Relaxed structures: Hf3C2O

Films of Hf3C2O with (100) faces were cut to different thicknesses. Each has the bulk's composition, and bare surfaces. Indices refer to the conventional cell of the ordered crystal (C2/m). On the cubic axes of the simpler crystal in which C and O aren't told apart, (100) is of the type {110}. The in-plane lattice was held at the bulk's, and all atoms relaxed.

Hf3C2O (C2/m), relaxed in PBEsol (VASP):
{"group": "C2/m", "cell": {"a": 10.783, "b": 3.234, "c": 9.157, "beta": 115.5}, "sites": [["C", "2a", 0, 0, 0], ["C", "2c", 0, 0, 0.5], ["C", "4i", 0.1649, 0.5, 0.3312], ["Hf", "4i", 0.0066, 0, 0.2554], ["Hf", "4i", 0.1561, 0.5, 0.0867], ["Hf", "4i", 0.1653, 0.5, 0.5771], ["O", "4i", 0.1704, 0.5, 0.8423]]}

The (100) surface of Hf3C2O (C2/m), 4.9 Å film, relaxed in r2SCAN (VASP):
12
Lattice="9.2116 0 0 0 3.2499 0 0 0 16.3165" pbc="T T F"
O 0.269 0 6.557
Hf 6.694 0 6.631
Hf 2.46 0 6.653
C 4.624 0 6.737
Hf 0.033 1.625 7.987
C 2.335 1.625 8.158
C 6.941 1.625 8.158
Hf 4.637 1.625 8.33
C 0.047 0 9.58
Hf 2.21 0 9.663
Hf 7.188 0 9.685
O 4.401 0 9.76

The (100) surface of Hf3C2O (C2/m), 4.9 Å film, relaxed in PBEsol (VASP):
12
Lattice="9.1569 0 0 0 3.2339 0 0 0 16.3165" pbc="T T F"
O 0.185 0 6.559
Hf 2.428 0 6.665
C 4.602 0 6.683
Hf 6.714 0 6.659
Hf 0.033 1.617 8.031
C 2.321 1.617 8.158
C 6.9 1.617 8.158
Hf 4.609 1.617 8.286
C 0.041 0 9.634
Hf 2.215 0 9.652
Hf 7.085 0 9.658
O 4.458 0 9.758

The (100) surface of Hf3C2O (C2/m), 9.7 Å film, relaxed in r2SCAN (VASP):
24
Lattice="9.2116 0 0 0 3.2499 0 0 0 21.183" pbc="T T F"
O 0.012 0 6.628
Hf 2.41 0 6.623
C 4.642 0 6.618
Hf 6.906 0 6.66
Hf 4.649 1.625 8
Hf 0.031 1.625 8.132
C 2.345 1.625 8.118
C 6.939 1.625 8.098
Hf 2.266 0 9.675
C 0.065 0 9.766
Hf 7.023 0 9.811
O 4.569 0 9.865
O 2.436 1.625 11.318
C 6.94 1.625 11.417
Hf 9.194 1.625 11.372
Hf 4.74 1.625 11.508
C 0.067 0 13.085
C 4.661 0 13.064
Hf 6.974 0 13.051
Hf 2.356 0 13.183
Hf 0.1 1.625 14.523
C 2.364 1.625 14.564
Hf 4.596 1.625 14.56
O 6.994 1.625 14.555

The (100) surface of Hf3C2O (C2/m), 9.7 Å film, relaxed in PBEsol (VASP):
24
Lattice="9.1569 0 0 0 3.2339 0 0 0 21.183" pbc="T T F"
O 0.023 0 6.625
C 4.618 0 6.626
Hf 2.386 0 6.658
Hf 6.869 0 6.687
Hf 4.622 1.617 8.027
Hf 0.035 1.617 8.147
C 2.332 1.617 8.131
C 6.9 1.617 8.12
Hf 2.26 0 9.687
C 0.061 0 9.768
Hf 6.972 0 9.813
O 4.553 0 9.863
O 2.411 1.617 11.32
C 6.903 1.617 11.415
Hf 9.149 1.617 11.37
Hf 4.705 1.617 11.496
Hf 6.929 0 13.036
C 0.064 0 13.063
C 4.632 0 13.052
Hf 2.342 0 13.156
Hf 0.095 1.617 14.496
Hf 4.578 1.617 14.525
C 2.346 1.617 14.557
O 6.941 1.617 14.558

The (100) surface of Hf3C2O (C2/m), 14.6 Å film, relaxed in r2SCAN (VASP):
36
Lattice="9.2116 0 0 0 3.2499 0 0 0 26.0494" pbc="T T F"
O 0.01 0 6.614
Hf 2.416 0 6.604
C 4.641 0 6.596
Hf 6.901 0 6.629
Hf 4.651 1.625 7.977
Hf 0.035 1.625 8.098
C 2.347 1.625 8.101
C 6.941 1.625 8.081
Hf 2.263 0 9.644
C 0.07 0 9.743
Hf 7.03 0 9.766
O 4.558 0 9.854
Hf 0 1.625 11.39
O 2.421 1.625 11.351
C 6.953 1.625 11.405
Hf 4.743 1.625 11.493
Hf 6.997 0 12.944
C 0.065 0 13.025
C 4.671 0 13.025
Hf 2.344 0 13.105
C 2.388 1.625 14.645
Hf 4.598 1.625 14.556
Hf 0.13 1.625 14.66
O 6.92 1.625 14.699
O 4.783 0 16.195
C 0.059 0 16.307
Hf 2.311 0 16.283
Hf 7.078 0 16.405
C 6.994 1.625 17.949
Hf 0.095 1.625 17.952
C 2.4 1.625 17.968
Hf 4.69 1.625 18.073
O 0.12 0 19.436
Hf 2.44 0 19.421
Hf 6.925 0 19.445
C 4.7 0 19.454

The (100) surface of Hf3C2O (C2/m), 14.6 Å film, relaxed in PBEsol (VASP):
36
Lattice="9.1569 0 0 0 3.2339 0 0 0 26.0494" pbc="T T F"
O 0.024 0 6.632
C 4.619 0 6.623
Hf 2.391 0 6.662
Hf 6.865 0 6.676
Hf 4.624 1.617 8.025
Hf 0.039 1.617 8.138
C 2.335 1.617 8.136
C 6.904 1.617 8.118
Hf 2.26 0 9.681
C 0.066 0 9.765
Hf 6.977 0 9.79
O 4.548 0 9.863
Hf 0.007 1.617 11.402
O 2.396 1.617 11.366
C 6.915 1.617 11.417
Hf 4.71 1.617 11.496
C 0.064 0 13.025
C 4.643 0 13.025
Hf 6.951 0 12.957
Hf 2.335 0 13.092
Hf 0.121 1.617 14.647
C 2.371 1.617 14.632
Hf 4.576 1.617 14.553
O 6.889 1.617 14.683
O 4.737 0 16.186
C 0.062 0 16.284
Hf 2.309 0 16.259
Hf 7.026 0 16.368
Hf 0.09 1.617 17.912
C 2.381 1.617 17.931
C 6.951 1.617 17.914
Hf 4.661 1.617 18.024
O 0.104 0 19.418
Hf 2.421 0 19.374
C 4.667 0 19.426
Hf 6.894 0 19.387
